Relaxed structures: Ga3AlNAs3

One point defect at a time was put into Ga3AlNAs3: Ga-on-Al antisite; As vacancy (site 2 of 3); O interstitial. The perfect cell has 32 atoms. Its lattice was held, and the atoms relaxed.

Ga3AlNAs3 (Pmm2), relaxed in r2SCAN:
{"group": "Pmm2", "cell": {"a": 3.778, "b": 3.84, "c": 10.541}, "sites": [["Al", "1a", 0, 0, 0.9565], ["As", "1b", 0, 0.5, 0.0951], ["As", "1b", 0, 0.5, 0.6518], ["As", "1c", 0.5, 0, 0.3733], ["Ga", "1a", 0, 0, 0.5137], ["Ga", "1d", 0.5, 0.5, 0.2339], ["Ga", "1d", 0.5, 0.5, 0.7925], ["N", "1c", 0.5, 0, 0.8833]]}

Ga3AlNAs3 (Pmm2), relaxed in PBEsol:
{"group": "Pmm2", "cell": {"a": 3.777, "b": 3.841, "c": 10.501}, "sites": [["Al", "1a", 0, 0, 0.9545], ["As", "1b", 0, 0.5, 0.094], ["As", "1b", 0, 0.5, 0.6526], ["As", "1c", 0.5, 0, 0.3731], ["Ga", "1a", 0, 0, 0.5144], ["Ga", "1d", 0.5, 0.5, 0.2334], ["Ga", "1d", 0.5, 0.5, 0.7945], ["N", "1c", 0.5, 0, 0.8836]]}

Ga3AlNAs3 (Pmm2), relaxed in r2SCAN+D3(BJ):
{"group": "Pmm2", "cell": {"a": 3.763, "b": 3.824, "c": 10.481}, "sites": [["Al", "1a", 0, 0, 0.956], ["As", "1b", 0, 0.5, 0.0948], ["As", "1b", 0, 0.5, 0.652], ["As", "1c", 0.5, 0, 0.3733], ["Ga", "1a", 0, 0, 0.5138], ["Ga", "1d", 0.5, 0.5, 0.2338], ["Ga", "1d", 0.5, 0.5, 0.793], ["N", "1c", 0.5, 0, 0.8832]]}

A neutral Ga-on-Al antisite in Ga3AlNAs3 (Pmm2), 32-atom cell, relaxed in r2SCAN:
{"group": "Fmm2", "cell": {"a": 7.681, "b": 15.111, "c": 21.082}, "sites": [["Al", "4a", 0, 0, 0.5246], ["Al", "8c", 0, 0.2463, 0.5217], ["As", "8b", 0.25, 0.25, 0.1752], ["As", "8b", 0.25, 0.25, 0.4522], ["As", "8c", 0, 0.1241, 0.8128], ["As", "8c", 0, 0.1251, 0.3136], ["As", "8d", 0.2436, 0, 0.4517], ["As", "8d", 0.248, 0, 0.1736], ["Ga", "4a", 0, 0, 0.0158], ["Ga", "4a", 0, 0, 0.2435], ["Ga", "4a", 0, 0, 0.7416], ["Ga", "8c", 0, 0.2499, 0.7437], ["Ga", "16e", 0.2442, 0.1259, 0.1043], ["Ga", "16e", 0.2489, 0.1256, 0.8826], ["N", "8c", 0, 0.1241, 0.5591], ["N", "8c", 0, 0.1309, 0.0598]]}

A neutral Ga-on-Al antisite in Ga3AlNAs3 (Pmm2), 32-atom cell, relaxed in PBEsol:
{"group": "Fmm2", "cell": {"a": 7.681, "b": 15.107, "c": 21.002}, "sites": [["Al", "4a", 0, 0, 0.5259], ["Al", "8c", 0, 0.2467, 0.5227], ["As", "8b", 0.25, 0.25, 0.1747], ["As", "8b", 0.25, 0.25, 0.4528], ["As", "8c", 0, 0.124, 0.8129], ["As", "8c", 0, 0.1251, 0.3137], ["As", "8d", 0.2428, 0, 0.4522], ["As", "8d", 0.2482, 0, 0.1733], ["Ga", "4a", 0, 0, 0.0163], ["Ga", "4a", 0, 0, 0.2432], ["Ga", "4a", 0, 0, 0.7413], ["Ga", "8c", 0, 0.2499, 0.7433], ["Ga", "16e", 0.2446, 0.1258, 0.1033], ["Ga", "16e", 0.2489, 0.1256, 0.8829], ["N", "8c", 0, 0.1242, 0.5592], ["N", "8c", 0, 0.13, 0.0595]]}

A neutral Ga-on-Al antisite in Ga3AlNAs3 (Pmm2), 32-atom cell, relaxed in r2SCAN+D3(BJ):
{"group": "Fmm2", "cell": {"a": 7.648, "b": 15.053, "c": 20.963}, "sites": [["Al", "4a", 0, 0, 0.5248], ["Al", "8c", 0, 0.2465, 0.5219], ["As", "8b", 0.25, 0.25, 0.1751], ["As", "8b", 0.25, 0.25, 0.4523], ["As", "8c", 0, 0.1241, 0.8128], ["As", "8c", 0, 0.125, 0.3136], ["As", "8d", 0.2436, 0, 0.4519], ["As", "8d", 0.2481, 0, 0.1735], ["Ga", "4a", 0, 0, 0.0162], ["Ga", "4a", 0, 0, 0.2434], ["Ga", "4a", 0, 0, 0.7416], ["Ga", "8c", 0, 0.2499, 0.7436], ["Ga", "16e", 0.2447, 0.1259, 0.104], ["Ga", "16e", 0.2489, 0.1255, 0.8827], ["N", "8c", 0, 0.1241, 0.5591], ["N", "8c", 0, 0.1305, 0.0597]]}

A neutral As vacancy (site 2 of 3) in Ga3AlNAs3 (Pmm2), 32-atom cell, relaxed in r2SCAN:
{"group": "Fmm2", "cell": {"a": 7.681, "b": 15.111, "c": 21.082}, "sites": [["Al", "8b", 0.25, 0.25, 0.2752], ["Al", "8d", 0.2451, 0, 0.271], ["As", "4a", 0, 0, 0.1988], ["As", "4a", 0, 0, 0.4256], ["As", "4a", 0, 0, 0.7019], ["As", "8c", 0, 0.2352, 0.9196], ["As", "8c", 0, 0.2489, 0.7048], ["As", "16e", 0.2495, 0.1286, 0.0626], ["Ga", "8b", 0.25, 0.25, 0.4886], ["Ga", "8c", 0, 0.0958, 0.855], ["Ga", "8c", 0, 0.1251, 0.6333], ["Ga", "8c", 0, 0.1277, 0.3531], ["Ga", "8c", 0, 0.1281, 0.1333], ["Ga", "8d", 0.2495, 0, 0.9972], ["N", "16e", 0.2407, 0.122, 0.3093]]}

A neutral As vacancy (site 2 of 3) in Ga3AlNAs3 (Pmm2), 32-atom cell, relaxed in PBEsol:
{"group": "Fmm2", "cell": {"a": 7.681, "b": 15.107, "c": 21.002}, "sites": [["Al", "8b", 0.25, 0.25, 0.2768], ["Al", "8d", 0.2446, 0, 0.2715], ["As", "4a", 0, 0, 0.1987], ["As", "4a", 0, 0, 0.4262], ["As", "4a", 0, 0, 0.7024], ["As", "8c", 0, 0.2353, 0.9189], ["As", "8c", 0, 0.2485, 0.7056], ["As", "16e", 0.2489, 0.1283, 0.0623], ["Ga", "8b", 0.25, 0.25, 0.4882], ["Ga", "8c", 0, 0.0954, 0.8551], ["Ga", "8c", 0, 0.1248, 0.633], ["Ga", "8c", 0, 0.1268, 0.3528], ["Ga", "8c", 0, 0.1289, 0.1334], ["Ga", "8d", 0.2411, 0, 0.9953], ["N", "16e", 0.2412, 0.1218, 0.3096]]}

A neutral As vacancy (site 2 of 3) in Ga3AlNAs3 (Pmm2), 32-atom cell, relaxed in r2SCAN+D3(BJ):
{"group": "Fmm2", "cell": {"a": 7.648, "b": 15.053, "c": 20.963}, "sites": [["Al", "8b", 0.25, 0.25, 0.2756], ["Al", "8d", 0.2453, 0, 0.2712], ["As", "4a", 0, 0, 0.1989], ["As", "4a", 0, 0, 0.426], ["As", "4a", 0, 0, 0.7019], ["As", "8c", 0, 0.2351, 0.9195], ["As", "8c", 0, 0.2487, 0.7049], ["As", "16e", 0.2491, 0.1282, 0.0624], ["Ga", "8b", 0.25, 0.25, 0.4886], ["Ga", "8c", 0, 0.0957, 0.8552], ["Ga", "8c", 0, 0.1249, 0.633], ["Ga", "8c", 0, 0.1273, 0.3533], ["Ga", "8c", 0, 0.1283, 0.1333], ["Ga", "8d", 0.244, 0, 0.996], ["N", "16e", 0.2415, 0.1219, 0.3096]]}

A neutral O interstitial in Ga3AlNAs3 (Pmm2), 32-atom cell, relaxed in r2SCAN:
33
Lattice="0 -7.6807 0 7.5556 -3.8403 0 0 3.8403 10.5411" pbc="T T T"
As 0 -5.658 0.896
As 3.797 -5.842 0.966
As 3.758 -2.002 0.966
As 0 -1.476 1.498
Ga 5.686 -9.687 2.39
Ga 1.87 -5.847 2.39
Ga 5.538 -5.909 2.584
Ga 2.017 -2.069 2.584
As 5.653 -3.898 3.93
As 1.903 -0.058 3.93
As 5.639 -7.84 3.966
As 1.917 -3.999 3.966
Ga 0 -3.916 5.405
Ga 3.795 -3.911 5.446
Ga 0 -0.074 5.397
Ga 3.761 -0.071 5.446
As 0 1.844 6.844
As 3.791 -5.831 6.874
As 0 -1.993 6.851
As 3.765 -1.991 6.874
Ga 5.669 -5.832 8.348
Ga 1.887 -1.992 8.348
Ga 5.671 -1.967 8.341
Ga 1.884 1.874 8.341
N 1.895 -3.886 9.285
N 5.636 -3.928 9.257
N 1.92 -0.087 9.257
N 5.661 -0.046 9.285
Al 0 0.045 9.901
Al 0 -3.949 10.013
Al 3.775 -3.914 10.036
Al 3.781 -0.074 10.036
O 0 1.817 10.154

A neutral O interstitial in Ga3AlNAs3 (Pmm2), 32-atom cell, relaxed in PBEsol:
33
Lattice="0 -7.6813 0 7.5534 -3.8407 0 0 3.8407 10.5009" pbc="T T T"
As 3.802 -5.834 0.948
As 0 -5.66 0.881
As 3.751 -1.993 0.948
As 0 -1.442 1.514
Ga 1.873 -5.87 2.368
Ga 5.68 -2.029 2.368
Ga 5.539 -5.941 2.571
Ga 2.015 -2.1 2.571
As 5.65 -3.916 3.906
As 1.903 -0.076 3.906
As 5.635 -7.869 3.954
As 1.919 -4.029 3.954
Ga 0 -3.916 5.389
Ga 3.797 -3.911 5.433
Ga 0 -0.07 5.374
Ga 3.756 -0.07 5.433
As 0 -1.988 6.827
As 0 1.843 6.825
As 3.792 -5.829 6.861
As 3.762 -1.989 6.861
Ga 5.673 -5.823 8.335
Ga 1.881 -1.982 8.335
Ga 5.672 -1.961 8.327
Ga 1.882 1.879 8.327
N 5.638 -3.922 9.229
N 1.916 -0.081 9.229
N 1.891 -3.877 9.251
N 5.662 -0.036 9.251
Al 0 -3.933 9.948
Al 0 0.059 9.859
Al 3.772 -3.905 9.975
Al 3.782 -0.064 9.975
O 0 1.841 10.105

A neutral O interstitial in Ga3AlNAs3 (Pmm2), 32-atom cell, relaxed in r2SCAN+D3(BJ):
33
Lattice="0 -7.648 0 7.5267 -3.824 0 0 3.824 10.4813" pbc="T T T"
As 0 -5.63 0.892
As 3.784 -5.815 0.956
As 3.743 -1.991 0.956
As 0 -1.469 1.491
Ga 5.662 -9.651 2.374
Ga 1.864 -5.827 2.374
Ga 5.516 -5.891 2.567
Ga 2.011 -2.067 2.567
As 5.616 -7.813 3.945
As 1.91 -3.989 3.945
As 5.63 -3.886 3.906
As 1.897 -0.062 3.906
Ga 0 -3.9 5.374
Ga 3.781 -3.893 5.418
Ga 0 -0.074 5.365
Ga 3.745 -0.069 5.418
As 3.775 -5.805 6.84
As 0 -1.984 6.813
As 3.752 -1.981 6.84
As 0 1.835 6.805
Ga 5.648 -5.806 8.305
Ga 1.878 -1.982 8.305
Ga 5.653 -1.956 8.3
Ga 1.874 1.868 8.3
N 1.887 -3.866 9.233
N 5.615 -3.91 9.204
N 1.912 -0.086 9.204
N 5.64 -0.042 9.233
Al 0 0.044 9.841
Al 0 -3.924 9.956
Al 3.76 -3.895 9.973
Al 3.766 -0.071 9.973
O 0 1.814 10.087
